Relaxed structures: Ba3SrCu4O8

Biaxial strain was applied to Ba3SrCu4O8 in the (010) plane. Positive strain is tensile. Indices refer to the conventional cell of the ordered crystal (Cm). The atoms and the rest of the lattice relaxed, so that the only stress is the imposed one.

Ba3SrCu4O8 (Cm), relaxed in r2SCAN (VASP) (doubtful):
{"group": "Cm", "cell": {"a": 7.76, "b": 8.046, "c": 8.421, "beta": 103.47}, "sites": [["Ba", "2a", 0.2931, 0.5, 0.672], ["Ba", "4b", 0.4572, 0.2512, 0.3305], ["Cu", "2a", 0.1489, 0.5, 0.1177], ["Cu", "2a", 0.1599, 0, 0.1236], ["Cu", "4b", 0.0952, 0.2491, 0.8782], ["O", "2a", 0.0837, 0.5, 0.8882], ["O", "2a", 0.1119, 0, 0.8931], ["O", "2a", 0.2106, 0.5, 0.3481], ["O", "2a", 0.2151, 0, 0.3578], ["O", "4b", 0.0402, 0.2475, 0.6495], ["O", "4b", 0.15, 0.2542, 0.1057], ["Sr", "2a", 0.2915, 0, 0.6716]]}

Ba3SrCu4O8 (Cm), relaxed in PBEsol (Quantum ESPRESSO):
{"group": "Cm", "cell": {"a": 7.725, "b": 8.028, "c": 8.357, "beta": 103.74}, "sites": [["Ba", "2a", 0.2934, 0.5, 0.6724], ["Ba", "4b", 0.4565, 0.2514, 0.3302], ["Cu", "2a", 0.1472, 0.5, 0.1177], ["Cu", "2a", 0.16, 0, 0.1255], ["Cu", "4b", 0.0959, 0.2488, 0.8773], ["O", "2a", 0.0827, 0.5, 0.8869], ["O", "2a", 0.1134, 0, 0.8945], ["O", "2a", 0.2096, 0.5, 0.3486], ["O", "2a", 0.2151, 0, 0.3598], ["O", "4b", 0.0439, 0.2454, 0.6486], ["O", "4b", 0.1482, 0.2563, 0.1053], ["Sr", "2a", 0.2896, 0, 0.6718]]}

Ba3SrCu4O8 (Cm), relaxed in optPBE-vdW (VASP):
{"group": "Cm", "cell": {"a": 7.783, "b": 8.19, "c": 8.498, "beta": 103.5}, "sites": [["Ba", "2a", 0.2931, 0.5, 0.6717], ["Ba", "4b", 0.457, 0.2513, 0.3309], ["Cu", "2a", 0.1484, 0.5, 0.1178], ["Cu", "2a", 0.1597, 0, 0.1244], ["Cu", "4b", 0.0956, 0.249, 0.8777], ["O", "2a", 0.084, 0.5, 0.8872], ["O", "2a", 0.1118, 0, 0.8933], ["O", "2a", 0.2105, 0.5, 0.3496], ["O", "2a", 0.2152, 0, 0.3595], ["O", "4b", 0.0415, 0.2467, 0.648], ["O", "4b", 0.1492, 0.2561, 0.1059], ["Sr", "2a", 0.2907, 0, 0.6714]]}

Ba3SrCu4O8 (Cm), +1% biaxial strain in the (010) plane, relaxed in r2SCAN (VASP):
{"group": "Cm", "cell": {"a": 7.837, "b": 7.992, "c": 8.505, "beta": 103.49}, "sites": [["Ba", "2a", 0.2929, 0.5, 0.6721], ["Ba", "4b", 0.4573, 0.2512, 0.3304], ["Cu", "2a", 0.149, 0.5, 0.1177], ["Cu", "2a", 0.1597, 0, 0.1229], ["Cu", "4b", 0.0951, 0.2493, 0.8784], ["O", "2a", 0.0837, 0.5, 0.8891], ["O", "2a", 0.112, 0, 0.8932], ["O", "2a", 0.2105, 0.5, 0.3476], ["O", "2a", 0.2149, 0, 0.3567], ["O", "4b", 0.04, 0.2479, 0.6503], ["O", "4b", 0.1502, 0.252, 0.1052], ["Sr", "2a", 0.2919, 0, 0.6723]]}

Ba3SrCu4O8 (Cm), +1% biaxial strain in the (010) plane, relaxed in PBEsol (Quantum ESPRESSO):
{"group": "Cm", "cell": {"a": 7.803, "b": 7.968, "c": 8.439, "beta": 103.74}, "sites": [["Ba", "2a", 0.2929, 0.5, 0.6723], ["Ba", "4b", 0.457, 0.2514, 0.3302], ["Cu", "2a", 0.1476, 0.5, 0.1177], ["Cu", "2a", 0.1598, 0, 0.1245], ["Cu", "4b", 0.0956, 0.249, 0.8776], ["O", "2a", 0.0822, 0.5, 0.888], ["O", "2a", 0.1129, 0, 0.8941], ["O", "2a", 0.2099, 0.5, 0.3482], ["O", "2a", 0.2152, 0, 0.3584], ["O", "4b", 0.043, 0.2459, 0.6493], ["O", "4b", 0.149, 0.2521, 0.1051], ["Sr", "2a", 0.2901, 0, 0.6724]]}

Ba3SrCu4O8 (Cm), +1% biaxial strain in the (010) plane, relaxed in optPBE-vdW (VASP):
{"group": "Cm", "cell": {"a": 7.862, "b": 8.129, "c": 8.582, "beta": 103.48}, "sites": [["Ba", "2a", 0.2928, 0.5, 0.6716], ["Ba", "4b", 0.4573, 0.2512, 0.3308], ["Cu", "2a", 0.1487, 0.5, 0.118], ["Cu", "2a", 0.1597, 0, 0.1235], ["Cu", "4b", 0.0954, 0.2492, 0.8779], ["O", "2a", 0.0837, 0.5, 0.8883], ["O", "2a", 0.1116, 0, 0.893], ["O", "2a", 0.2107, 0.5, 0.3492], ["O", "2a", 0.2152, 0, 0.3585], ["O", "4b", 0.0407, 0.2473, 0.6487], ["O", "4b", 0.1498, 0.2522, 0.1056], ["Sr", "2a", 0.2913, 0, 0.672]]}

Ba3SrCu4O8 (Cm), +2% biaxial strain in the (010) plane, relaxed in r2SCAN (VASP):
{"group": "Cm", "cell": {"a": 7.914, "b": 7.944, "c": 8.589, "beta": 103.49}, "sites": [["Ba", "2a", 0.2928, 0.5, 0.6722], ["Ba", "4b", 0.4573, 0.2511, 0.3302], ["Cu", "2a", 0.149, 0.5, 0.1177], ["Cu", "2a", 0.1595, 0, 0.1223], ["Cu", "4b", 0.0952, 0.2493, 0.8786], ["O", "2a", 0.0839, 0.5, 0.89], ["O", "2a", 0.112, 0, 0.8935], ["O", "2a", 0.2103, 0.5, 0.3468], ["O", "2a", 0.2146, 0, 0.3555], ["O", "4b", 0.0402, 0.248, 0.6511], ["O", "4b", 0.1501, 0.2511, 0.1047], ["Sr", "2a", 0.2921, 0, 0.6731]]}

Ba3SrCu4O8 (Cm), +2% biaxial strain in the (010) plane, relaxed in PBEsol (Quantum ESPRESSO):
{"group": "Cm", "cell": {"a": 7.88, "b": 7.919, "c": 8.522, "beta": 103.74}, "sites": [["Ba", "2a", 0.2929, 0.5, 0.6723], ["Ba", "4b", 0.4569, 0.2513, 0.3301], ["Cu", "2a", 0.1475, 0.5, 0.1178], ["Cu", "2a", 0.1596, 0, 0.1241], ["Cu", "4b", 0.0958, 0.2491, 0.8776], ["O", "2a", 0.0823, 0.5, 0.8889], ["O", "2a", 0.113, 0, 0.8946], ["O", "2a", 0.2096, 0.5, 0.3476], ["O", "2a", 0.2149, 0, 0.3575], ["O", "4b", 0.0438, 0.2458, 0.65], ["O", "4b", 0.1487, 0.2515, 0.1044], ["Sr", "2a", 0.2899, 0, 0.6732]]}

Ba3SrCu4O8 (Cm), +2% biaxial strain in the (010) plane, relaxed in optPBE-vdW (VASP):
{"group": "Cm", "cell": {"a": 7.939, "b": 8.076, "c": 8.667, "beta": 103.48}, "sites": [["Ba", "2a", 0.2926, 0.5, 0.6716], ["Ba", "4b", 0.4573, 0.2512, 0.3306], ["Cu", "2a", 0.1487, 0.5, 0.1179], ["Cu", "2a", 0.1596, 0, 0.123], ["Cu", "4b", 0.0953, 0.2492, 0.8781], ["O", "2a", 0.0836, 0.5, 0.8891], ["O", "2a", 0.1117, 0, 0.8933], ["O", "2a", 0.2106, 0.5, 0.3486], ["O", "2a", 0.2151, 0, 0.3577], ["O", "4b", 0.0409, 0.2473, 0.6493], ["O", "4b", 0.1498, 0.2513, 0.105], ["Sr", "2a", 0.2914, 0, 0.6726]]}

Ba3SrCu4O8 (Cm), +3% biaxial strain in the (010) plane, relaxed in r2SCAN (VASP) (doubtful):
{"group": "Cm", "cell": {"a": 7.992, "b": 7.898, "c": 8.673, "beta": 103.49}, "sites": [["Ba", "2a", 0.4572, 0.5, 0.3278], ["Ba", "4b", 0.2928, 0.2511, 0.6701], ["Cu", "2a", 0.0907, 0.5, 0.8782], ["Cu", "2a", 0.1011, 0, 0.8825], ["Cu", "4b", 0.1547, 0.2506, 0.1212], ["O", "2a", 0.0356, 0.5, 0.6457], ["O", "2a", 0.0401, 0, 0.654], ["O", "2a", 0.1379, 0.5, 0.1061], ["O", "2a", 0.1662, 0, 0.1093], ["O", "4b", 0.1001, 0.2493, 0.8959], ["O", "4b", 0.2092, 0.2521, 0.3481], ["Sr", "2a", 0.4579, 0, 0.3258]]}

Ba3SrCu4O8 (Cm), +3% biaxial strain in the (010) plane, relaxed in PBEsol (Quantum ESPRESSO):
{"group": "Cm", "cell": {"a": 7.958, "b": 7.872, "c": 8.606, "beta": 103.74}, "sites": [["Ba", "2a", 0.4574, 0.5, 0.3278], ["Ba", "4b", 0.2931, 0.2513, 0.6702], ["Cu", "2a", 0.0906, 0.5, 0.8762], ["Cu", "2a", 0.1027, 0, 0.8823], ["Cu", "4b", 0.1541, 0.2508, 0.1222], ["O", "2a", 0.0354, 0.5, 0.6437], ["O", "2a", 0.0408, 0, 0.6531], ["O", "2a", 0.1372, 0.5, 0.1048], ["O", "2a", 0.168, 0, 0.1105], ["O", "4b", 0.1016, 0.2492, 0.8963], ["O", "4b", 0.2047, 0.2549, 0.3492], ["Sr", "2a", 0.461, 0, 0.3258]]}

Ba3SrCu4O8 (Cm), +3% biaxial strain in the (010) plane, relaxed in optPBE-vdW (VASP):
{"group": "Cm", "cell": {"a": 8.017, "b": 8.026, "c": 8.752, "beta": 103.48}, "sites": [["Ba", "2a", 0.2925, 0.5, 0.6715], ["Ba", "4b", 0.4573, 0.2511, 0.3305], ["Cu", "2a", 0.1487, 0.5, 0.118], ["Cu", "2a", 0.1595, 0, 0.1227], ["Cu", "4b", 0.0954, 0.2493, 0.8781], ["O", "2a", 0.0836, 0.5, 0.89], ["O", "2a", 0.1118, 0, 0.8938], ["O", "2a", 0.2104, 0.5, 0.3482], ["O", "2a", 0.215, 0, 0.3569], ["O", "4b", 0.0412, 0.2473, 0.6499], ["O", "4b", 0.1497, 0.2507, 0.1043], ["Sr", "2a", 0.2914, 0, 0.6734]]}

Ba3SrCu4O8 (Cm), +3% biaxial strain in the (010) plane, other dimensions held, relaxed in r2SCAN (VASP):
{"group": "Cm", "cell": {"a": 7.992, "b": 8.047, "c": 8.673, "beta": 103.49}, "sites": [["Ba", "2a", 0.2928, 0.5, 0.6731], ["Ba", "4b", 0.4569, 0.251, 0.329], ["Cu", "2a", 0.1489, 0.5, 0.1165], ["Cu", "2a", 0.1588, 0, 0.1215], ["Cu", "4b", 0.0956, 0.2492, 0.8794], ["O", "2a", 0.0848, 0.5, 0.8904], ["O", "2a", 0.1109, 0, 0.8946], ["O", "2a", 0.2096, 0.5, 0.344], ["O", "2a", 0.2134, 0, 0.3524], ["O", "4b", 0.0426, 0.247, 0.6535], ["O", "4b", 0.1497, 0.2522, 0.1038], ["Sr", "2a", 0.2912, 0, 0.6764]]}

Ba3SrCu4O8 (Cm), +3% biaxial strain in the (010) plane, other dimensions held, relaxed in PBEsol (Quantum ESPRESSO):
{"group": "Cm", "cell": {"a": 7.958, "b": 8.028, "c": 8.606, "beta": 103.74}, "sites": [["Ba", "2a", 0.2925, 0.5, 0.673], ["Ba", "4b", 0.4564, 0.2512, 0.3289], ["Cu", "2a", 0.147, 0.5, 0.1163], ["Cu", "2a", 0.1583, 0, 0.1235], ["Cu", "4b", 0.0965, 0.2489, 0.8785], ["O", "2a", 0.0829, 0.5, 0.8888], ["O", "2a", 0.1108, 0, 0.8962], ["O", "2a", 0.2087, 0.5, 0.3445], ["O", "2a", 0.2135, 0, 0.3541], ["O", "4b", 0.0496, 0.2429, 0.6526], ["O", "4b", 0.1476, 0.2527, 0.1035], ["Sr", "2a", 0.2863, 0, 0.6767]]}

Ba3SrCu4O8 (Cm), +3% biaxial strain in the (010) plane, other dimensions held, relaxed in optPBE-vdW (VASP):
{"group": "Cm", "cell": {"a": 8.017, "b": 8.186, "c": 8.752, "beta": 103.48}, "sites": [["Ba", "2a", 0.2924, 0.5, 0.6724], ["Ba", "4b", 0.4569, 0.2511, 0.3295], ["Cu", "2a", 0.1485, 0.5, 0.1168], ["Cu", "2a", 0.1587, 0, 0.1224], ["Cu", "4b", 0.0958, 0.2491, 0.8788], ["O", "2a", 0.0842, 0.5, 0.8893], ["O", "2a", 0.1102, 0, 0.8946], ["O", "2a", 0.2099, 0.5, 0.346], ["O", "2a", 0.214, 0, 0.3547], ["O", "4b", 0.0444, 0.2457, 0.6516], ["O", "4b", 0.1491, 0.2526, 0.1042], ["Sr", "2a", 0.2895, 0, 0.6756]]}
